Relaxed structures: TiWN

The amount of Zr in TiWN was varied, by putting it in place of one Ti atom (site 1 of 2) in cells of 27 and 18 atoms. In each cell the atoms and the lattice relaxed.

TiWN (Cm), relaxed in revTPSS (VASP):
{"group": "Cm", "cell": {"a": 5.105, "b": 8.85, "c": 4.767, "beta": 90.21}, "sites": [["N", "2a", 0.4958, 0.5, 0.9987], ["N", "4b", 0.0047, 0.3342, 0.4998], ["Ti", "2a", 0.1587, 0.5, 0.7628], ["Ti", "4b", 0.3349, 0.3296, 0.2431], ["W", "2a", 0.3282, 0, 0.2495], ["W", "4b", 0.1691, 0.1642, 0.7515]]}

Zr substituting for Ti (site 1 of 2) in TiWN (Cm), 11.1% Zr, relaxed in LDA (VASP):
27
Lattice="2.5611 -4.4089 4.7559 2.5611 4.4089 4.7559 -5.0823 0 4.7343" pbc="T T T"
W -1.629 0 3.53
Ti 0.849 -1.513 3.598
Ti 0.849 1.513 3.598
N 0.047 0 4.748
W 1.688 -2.941 5.92
W -0.813 -1.46 5.935
Zr -3.349 0 5.857
Ti 1.746 0 5.886
W -0.813 1.46 5.935
W 1.688 2.941 5.92
N -0.002 -2.953 7.133
N 2.527 -1.464 7.127
N 2.527 1.464 7.127
N -0.002 2.953 7.133
N -2.517 -1.502 7.162
N -2.517 1.502 7.162
Ti -1.691 -2.919 8.31
Ti 0.858 -1.509 8.347
W -1.635 0 8.324
W 3.406 0 8.308
Ti 0.858 1.509 8.347
Ti -1.691 2.919 8.31
N 0.063 0 9.501
N 5.075 0 9.463
Ti 1.764 0 10.638
W -0.823 -1.425 10.697
W -0.823 1.425 10.697

Zr substituting for Ti (site 1 of 2) in TiWN (Cm), 11.1% Zr, relaxed in revTPSS (VASP):
27
Lattice="2.5809 -4.4446 4.7939 2.5809 4.4446 4.7939 -5.1268 0 4.7749" pbc="T T T"
Ti 0.854 -1.531 3.634
W -1.641 0 3.563
Ti 0.854 1.531 3.634
N 0.04 0 4.79
Zr -3.375 0 5.903
Ti 1.765 0 5.925
W 1.698 -2.968 5.966
W -0.826 -1.469 5.98
W -0.826 1.469 5.98
W 1.698 2.968 5.966
N -0.002 -2.978 7.187
N -2.541 -1.509 7.213
N 2.549 -1.474 7.182
N -2.541 1.509 7.213
N 2.549 1.474 7.182
N -0.002 2.978 7.187
Ti -1.709 -2.937 8.387
Ti 0.861 -1.527 8.422
W -1.65 0 8.395
W 3.438 0 8.38
Ti 0.861 1.527 8.422
Ti -1.709 2.937 8.387
N 5.116 0 9.548
N 0.054 0 9.582
Ti 1.781 0 10.715
W -0.838 -1.435 10.781
W -0.838 1.435 10.781

Zr substituting for Ti (site 1 of 2) in TiWN (Cm), 16.7% Zr, relaxed in LDA (VASP):
18
Lattice="-5.1126 0 -0.0226 -2.5563 4.4192 -0.0113 -0.0418 0 -9.5165" pbc="T T T"
Zr -3.409 0 -8.413
W -5.99 1.46 -8.346
W -3.434 2.959 -8.335
N -2.565 1.507 -7.081
N -5.121 2.912 -7.093
W -1.668 0 -5.943
Ti -4.266 1.504 -5.903
Ti -6.822 2.916 -5.915
N -5.099 0 -4.765
Ti -3.396 0 -3.637
W -0.883 1.45 -3.581
W -3.44 2.969 -3.592
N -2.616 1.459 -2.408
N -5.172 2.96 -2.419
W -1.706 0 -1.235
Ti -4.319 1.518 -1.224
Ti -1.763 2.901 -1.212
N -0.04 0 -0.061

Zr substituting for Ti (site 1 of 2) in TiWN (Cm), 16.7% Zr, relaxed in revTPSS (VASP):
18
Lattice="-5.1553 0 -0.0205 -2.5776 4.4559 -0.0103 -0.0379 0 -9.5922" pbc="T T T"
Zr -3.429 0 -8.481
W -0.886 1.468 -8.393
W -3.463 2.988 -8.404
N -5.163 2.941 -7.156
N -2.585 1.515 -7.146
W -1.681 0 -5.985
Ti -4.303 1.521 -5.943
Ti -1.726 2.934 -5.933
N -5.147 0 -4.798
Ti -3.416 0 -3.674
W -0.891 1.46 -3.611
W -3.469 2.996 -3.621
N -2.632 1.47 -2.429
N -5.209 2.985 -2.439
W -1.711 0 -1.24
Ti -4.352 1.537 -1.221
Ti -1.774 2.919 -1.211
N -0.037 0 -0.053
